Relaxed structures: Ba2LuWO6

The Lu and W atoms of Ba2LuWO6 were arranged in different patterns on the sites that they share. All patterns used one cell of 20 atoms with 4 of these sites, and the atoms and the lattice relaxed.

Ba2LuWO6 (I4/mmm), relaxed in r2SCAN (VASP):
{"group": "I4/mmm", "cell": {"a": 5.896, "c": 8.342}, "sites": [["Ba", "4d", 0, 0.5, 0.25], ["Lu", "2a", 0, 0, 0], ["O", "4e", 0, 0, 0.2635], ["O", "8h", 0.2365, 0.2365, 0.5], ["W", "2b", 0, 0, 0.5]]}

Ba2LuWO6 (I4/mmm), relaxed in PBEsol (VASP):
{"group": "I4/mmm", "cell": {"a": 5.861, "c": 8.295}, "sites": [["Ba", "4d", 0, 0.5, 0.25], ["Lu", "2a", 0, 0, 0], ["O", "4e", 0, 0, 0.263], ["O", "8h", 0.237, 0.237, 0.5], ["W", "2b", 0, 0, 0.5]]}

Ba2LuWO6 (P4/mmm), P4/mmm order with 67% unlike pairs, relaxed in r2SCAN (VASP):
{"group": "P4/mmm", "cell": {"a": 5.908, "c": 4.178}, "sites": [["Ba", "2f", 0, 0.5, 0], ["Lu", "1b", 0, 0, 0.5], ["O", "1a", 0, 0, 0], ["O", "1c", 0.5, 0.5, 0], ["O", "4k", 0.2663, 0.2663, 0.5], ["W", "1d", 0.5, 0.5, 0.5]]}

Ba2LuWO6 (P4/mmm), P4/mmm order with 67% unlike pairs, relaxed in PBEsol (VASP):
{"group": "P4/mmm", "cell": {"a": 5.872, "c": 4.149}, "sites": [["Ba", "2e", 0, 0.5, 0.5], ["Lu", "1a", 0, 0, 0], ["O", "1b", 0, 0, 0.5], ["O", "1d", 0.5, 0.5, 0.5], ["O", "4j", 0.2656, 0.2656, 0], ["W", "1c", 0.5, 0.5, 0]]}

Ba2LuWO6 (P4/mmm), P4/mmm order with 33% unlike pairs, relaxed in r2SCAN (VASP):
{"group": "P4/mmm", "cell": {"a": 4.211, "c": 8.272}, "sites": [["Ba", "2h", 0.5, 0.5, 0.2407], ["Lu", "1a", 0, 0, 0], ["O", "2e", 0, 0.5, 0.5], ["O", "2f", 0, 0.5, 0], ["O", "2g", 0, 0, 0.2735], ["W", "1b", 0, 0, 0.5]]}

Ba2LuWO6 (P4/mmm), P4/mmm order with 33% unlike pairs, relaxed in PBEsol (VASP):
{"group": "P4/mmm", "cell": {"a": 4.167, "c": 8.258}, "sites": [["Ba", "2h", 0.5, 0.5, 0.2379], ["Lu", "1a", 0, 0, 0], ["O", "2e", 0, 0.5, 0.5], ["O", "2f", 0, 0.5, 0], ["O", "2g", 0, 0, 0.271], ["W", "1b", 0, 0, 0.5]]}
